Relaxed structures: Sc4Mn2Fe2Si3Ge

Biaxial strain was applied to Sc4Mn2Fe2Si3Ge in the (010) plane. Positive strain is tensile. Indices refer to the conventional cell of the ordered crystal (Pm). The atoms and the rest of the lattice relaxed, so that the only stress is the imposed one.

Sc4Mn2Fe2Si3Ge (Pm), spin-polarized, relaxed in r2SCAN:
{"group": "Pm", "cell": {"a": 6.676, "b": 3.826, "c": 7.675, "beta": 90.31}, "sites": [["Fe", "1a", 0.1296, 0, 0.5622], ["Fe", "1b", 0.3694, 0.5, 0.0503], ["Ge", "1b", 0.2398, 0.5, 0.3707], ["Mn", "1a", 0.6321, 0, 0.9443], ["Mn", "1b", 0.8654, 0.5, 0.4471], ["Sc", "1a", 0.034, 0, 0.1732], ["Sc", "1a", 0.5328, 0, 0.3228], ["Sc", "1b", 0.4653, 0.5, 0.6762], ["Sc", "1b", 0.9699, 0.5, 0.8253], ["Si", "1a", 0.2633, 0, 0.873], ["Si", "1a", 0.7629, 0, 0.6279], ["Si", "1b", 0.7355, 0.5, 0.1268]]}

Sc4Mn2Fe2Si3Ge (Pm), spin-polarized, relaxed in PBEsol:
{"group": "Pm", "cell": {"a": 6.577, "b": 3.594, "c": 7.523, "beta": 90.32}, "sites": [["Fe", "1a", 0.1321, 0, 0.5689], ["Fe", "1b", 0.3654, 0.5, 0.0582], ["Ge", "1b", 0.2268, 0.5, 0.377], ["Mn", "1a", 0.6367, 0, 0.9359], ["Mn", "1b", 0.8596, 0.5, 0.437], ["Sc", "1a", 0.0258, 0, 0.1753], ["Sc", "1a", 0.532, 0, 0.3219], ["Sc", "1b", 0.473, 0.5, 0.6786], ["Sc", "1b", 0.9729, 0.5, 0.8232], ["Si", "1a", 0.2772, 0, 0.8777], ["Si", "1a", 0.7765, 0, 0.6245], ["Si", "1b", 0.7219, 0.5, 0.1218]]}

Sc4Mn2Fe2Si3Ge (Pm), -3% biaxial strain in the (010) plane, spin-polarized, relaxed in r2SCAN:
{"group": "Pm", "cell": {"a": 6.477, "b": 3.921, "c": 7.444, "beta": 90.31}, "sites": [["Fe", "1a", 0.1347, 0, 0.5585], ["Fe", "1b", 0.3644, 0.5, 0.0476], ["Ge", "1b", 0.2377, 0.5, 0.3697], ["Mn", "1a", 0.6375, 0, 0.9467], ["Mn", "1b", 0.8596, 0.5, 0.4492], ["Sc", "1a", 0.0295, 0, 0.176], ["Sc", "1a", 0.5291, 0, 0.3223], ["Sc", "1b", 0.4698, 0.5, 0.6792], ["Sc", "1b", 0.9737, 0.5, 0.8245], ["Si", "1a", 0.2656, 0, 0.8724], ["Si", "1a", 0.7678, 0, 0.6278], ["Si", "1b", 0.7308, 0.5, 0.1262]]}

Sc4Mn2Fe2Si3Ge (Pm), -3% biaxial strain in the (010) plane, spin-polarized, relaxed in PBEsol:
{"group": "Pm", "cell": {"a": 6.38, "b": 3.811, "c": 7.297, "beta": 90.32}, "sites": [["Fe", "1a", 0.1375, 0, 0.5623], ["Fe", "1b", 0.3596, 0.5, 0.0509], ["Ge", "1b", 0.2215, 0.5, 0.3747], ["Mn", "1a", 0.6449, 0, 0.944], ["Mn", "1b", 0.8518, 0.5, 0.4455], ["Sc", "1a", 0.0181, 0, 0.1781], ["Sc", "1a", 0.519, 0, 0.3165], ["Sc", "1b", 0.4797, 0.5, 0.6821], ["Sc", "1b", 0.9867, 0.5, 0.8184], ["Si", "1a", 0.2836, 0, 0.8785], ["Si", "1a", 0.7799, 0, 0.6265], ["Si", "1b", 0.7178, 0.5, 0.1225]]}

Sc4Mn2Fe2Si3Ge (Pm), -1.5% biaxial strain in the (010) plane, spin-polarized, relaxed in r2SCAN:
{"group": "Pm", "cell": {"a": 6.577, "b": 3.874, "c": 7.56, "beta": 90.31}, "sites": [["Fe", "1a", 0.1322, 0, 0.5603], ["Fe", "1b", 0.3669, 0.5, 0.0489], ["Ge", "1b", 0.2384, 0.5, 0.37], ["Mn", "1a", 0.6349, 0, 0.9456], ["Mn", "1b", 0.8624, 0.5, 0.4482], ["Sc", "1a", 0.0317, 0, 0.1744], ["Sc", "1a", 0.5311, 0, 0.3228], ["Sc", "1b", 0.4676, 0.5, 0.6775], ["Sc", "1b", 0.9717, 0.5, 0.8251], ["Si", "1a", 0.2647, 0, 0.8725], ["Si", "1a", 0.7655, 0, 0.628], ["Si", "1b", 0.733, 0.5, 0.1267]]}

Sc4Mn2Fe2Si3Ge (Pm), -1.5% biaxial strain in the (010) plane, spin-polarized, relaxed in PBEsol:
{"group": "Pm", "cell": {"a": 6.479, "b": 3.693, "c": 7.41, "beta": 90.32}, "sites": [["Fe", "1a", 0.1344, 0, 0.5651], ["Fe", "1b", 0.3631, 0.5, 0.0543], ["Ge", "1b", 0.2246, 0.5, 0.3746], ["Mn", "1a", 0.6394, 0, 0.9402], ["Mn", "1b", 0.8568, 0.5, 0.4415], ["Sc", "1a", 0.0223, 0, 0.1757], ["Sc", "1a", 0.5269, 0, 0.3209], ["Sc", "1b", 0.4762, 0.5, 0.679], ["Sc", "1b", 0.9784, 0.5, 0.8222], ["Si", "1a", 0.2797, 0, 0.8762], ["Si", "1a", 0.7783, 0, 0.6268], ["Si", "1b", 0.7199, 0.5, 0.1235]]}

Sc4Mn2Fe2Si3Ge (Pm), +1.5% biaxial strain in the (010) plane, spin-polarized, relaxed in r2SCAN:
{"group": "Pm", "cell": {"a": 6.778, "b": 3.768, "c": 7.79, "beta": 90.31}, "sites": [["Fe", "1a", 0.1273, 0, 0.5644], ["Fe", "1b", 0.3717, 0.5, 0.0519], ["Ge", "1b", 0.2412, 0.5, 0.3718], ["Mn", "1a", 0.6293, 0, 0.9428], ["Mn", "1b", 0.8685, 0.5, 0.4458], ["Sc", "1a", 0.0363, 0, 0.172], ["Sc", "1a", 0.5346, 0, 0.3227], ["Sc", "1b", 0.4629, 0.5, 0.6749], ["Sc", "1b", 0.9681, 0.5, 0.8253], ["Si", "1a", 0.2619, 0, 0.8739], ["Si", "1a", 0.7602, 0, 0.6277], ["Si", "1b", 0.7381, 0.5, 0.1267]]}

Sc4Mn2Fe2Si3Ge (Pm), +1.5% biaxial strain in the (010) plane, spin-polarized, relaxed in PBEsol:
{"group": "Pm", "cell": {"a": 6.676, "b": 3.515, "c": 7.636, "beta": 90.32}, "sites": [["Fe", "1a", 0.13, 0, 0.572], ["Fe", "1b", 0.3676, 0.5, 0.0612], ["Ge", "1b", 0.2282, 0.5, 0.3789], ["Mn", "1a", 0.6347, 0, 0.9325], ["Mn", "1b", 0.8617, 0.5, 0.4337], ["Sc", "1a", 0.0289, 0, 0.1748], ["Sc", "1a", 0.5357, 0, 0.3225], ["Sc", "1b", 0.47, 0.5, 0.6782], ["Sc", "1b", 0.9691, 0.5, 0.8239], ["Si", "1a", 0.2757, 0, 0.8795], ["Si", "1a", 0.775, 0, 0.6226], ["Si", "1b", 0.7235, 0.5, 0.1201]]}

Sc4Mn2Fe2Si3Ge (Pm), +3% biaxial strain in the (010) plane, spin-polarized, relaxed in r2SCAN:
{"group": "Pm", "cell": {"a": 6.878, "b": 3.694, "c": 7.905, "beta": 90.31}, "sites": [["Fe", "1a", 0.1258, 0, 0.567], ["Fe", "1b", 0.3731, 0.5, 0.054], ["Ge", "1b", 0.2421, 0.5, 0.3733], ["Mn", "1a", 0.6267, 0, 0.9411], ["Mn", "1b", 0.8712, 0.5, 0.4442], ["Sc", "1a", 0.0385, 0, 0.1704], ["Sc", "1a", 0.5367, 0, 0.3225], ["Sc", "1b", 0.4605, 0.5, 0.6737], ["Sc", "1b", 0.9663, 0.5, 0.8252], ["Si", "1a", 0.261, 0, 0.8751], ["Si", "1a", 0.7581, 0, 0.6274], ["Si", "1b", 0.7401, 0.5, 0.1262]]}

Sc4Mn2Fe2Si3Ge (Pm), +3% biaxial strain in the (010) plane, spin-polarized, relaxed in PBEsol:
{"group": "Pm", "cell": {"a": 6.775, "b": 3.444, "c": 7.748, "beta": 90.32}, "sites": [["Fe", "1a", 0.1279, 0, 0.5748], ["Fe", "1b", 0.3697, 0.5, 0.0637], ["Ge", "1b", 0.2291, 0.5, 0.3809], ["Mn", "1a", 0.6329, 0, 0.9297], ["Mn", "1b", 0.8634, 0.5, 0.4308], ["Sc", "1a", 0.0318, 0, 0.1744], ["Sc", "1a", 0.5388, 0, 0.3231], ["Sc", "1b", 0.4673, 0.5, 0.6778], ["Sc", "1b", 0.9658, 0.5, 0.8245], ["Si", "1a", 0.2746, 0, 0.8811], ["Si", "1a", 0.7736, 0, 0.6207], ["Si", "1b", 0.725, 0.5, 0.1185]]}

Sc4Mn2Fe2Si3Ge (Pm), +3% biaxial strain in the (010) plane, other dimensions held, spin-polarized, relaxed in r2SCAN:
{"group": "Pm", "cell": {"a": 6.878, "b": 3.826, "c": 7.905, "beta": 90.31}, "sites": [["Fe", "1a", 0.126, 0, 0.5638], ["Fe", "1b", 0.3731, 0.5, 0.051], ["Ge", "1b", 0.2419, 0.5, 0.3718], ["Mn", "1a", 0.6281, 0, 0.9436], ["Mn", "1b", 0.8694, 0.5, 0.4465], ["Sc", "1a", 0.0373, 0, 0.1721], ["Sc", "1a", 0.5348, 0, 0.3223], ["Sc", "1b", 0.4618, 0.5, 0.6751], ["Sc", "1b", 0.9681, 0.5, 0.8248], ["Si", "1a", 0.2611, 0, 0.8738], ["Si", "1a", 0.7593, 0, 0.6281], ["Si", "1b", 0.739, 0.5, 0.1271]]}

Sc4Mn2Fe2Si3Ge (Pm), +3% biaxial strain in the (010) plane, other dimensions held, spin-polarized, relaxed in PBEsol:
{"group": "Pm", "cell": {"a": 6.775, "b": 3.594, "c": 7.748, "beta": 90.32}, "sites": [["Fe", "1a", 0.1278, 0, 0.5705], ["Fe", "1b", 0.3698, 0.5, 0.0588], ["Ge", "1b", 0.228, 0.5, 0.3799], ["Mn", "1a", 0.6331, 0, 0.9347], ["Mn", "1b", 0.8628, 0.5, 0.4359], ["Sc", "1a", 0.0287, 0, 0.1756], ["Sc", "1a", 0.5352, 0, 0.3211], ["Sc", "1b", 0.4701, 0.5, 0.6791], ["Sc", "1b", 0.9701, 0.5, 0.8223], ["Si", "1a", 0.2761, 0, 0.8804], ["Si", "1a", 0.7744, 0, 0.6222], ["Si", "1b", 0.7239, 0.5, 0.1193]]}
